Mo4Ir3Pt (Cmm2)

The starting structure is that of MoIr (Pmma), with 1/4 of the Ir replaced by Pt in one ordered arrangement.

The DFT code relaxed the cell in r2SCAN, with the DFT code's soft PAW datasets, plane waves to 500 eV, Gaussian smearing of 0.1 eV. A copy was also relaxed with the hybrid HSE06.

Computing times, on virtual CPUs of a shared Intel Xeon server
Method | k-points | One run
r2SCAN | 8×8×8 | 4 min on 1 CPU
r2SCAN+SOC | 8×8×8 | 3 min on 4 CPUs
HSE06 | 7×7×7 | 2.2 min on 8 CPUs
One run is the wall time to compute the 8-atom cell from scratch, at fixed geometry with those k-points, plus any analysis of its bands, orbitals and charges, which differs between methods.

The resistivity is only the part that phonons cause in a perfect, ordered crystal, by the Boltzmann equation with harmonic phonons and no thermal expansion. In tests, half of 74 compounds measured 1.1 to 2 times r2SCAN's value, or 1.2 to 2.1 times PBEsol's, in part from their defects. A quarter measured more, carbides often several times as much, and a few about a third less than was computed. Spin-orbit coupling is left out, and can matter with Ir or Pt: in tests with Ta, W, Re, Ir and Pt, leaving it out put the resistivity 4 to 36% low. The mean over directions is the inverse of the mean conductivity, and is near a polycrystal's value. HSE06 tends to make a metal's bands too wide and its moments too large, so a GGA is often nearer to measurement.

Method | Formation energy (eV/atom) | Volume per atom (Å³) | Resistivity from phonons at 300 K (mean over directions), in μΩ cm
r2SCAN | −0.354 | 14.81 | 12.5
HSE06 | −0.370 | 14.58 | n/a

It has no band gap in r2SCAN, and the states at the Fermi level are mainly Mo d and Ir d. It has none in HSE06 either.

At 0 K, r2SCAN finds no imaginary vibration in a supercell of 96 atoms.

data_Mo4Ir3Pt
_symmetry_space_group_name_H-M 'Cmm2'
_symmetry_Int_Tables_number 35
_cell_length_a 5.501
_cell_length_b 8.88
_cell_length_c 4.851
_cell_angle_alpha 90
_cell_angle_beta 90
_cell_angle_gamma 90
loop_
_atom_site_label
_atom_site_fract_x
_atom_site_fract_y
_atom_site_fract_z
Mo1 0.2563 0 0.8305
Mo2 0.25 0.25 0.1685
Ir1 0 0.2499 0.6738
Ir2 0 0.5 0.3246
Pt1 0 0 0.3298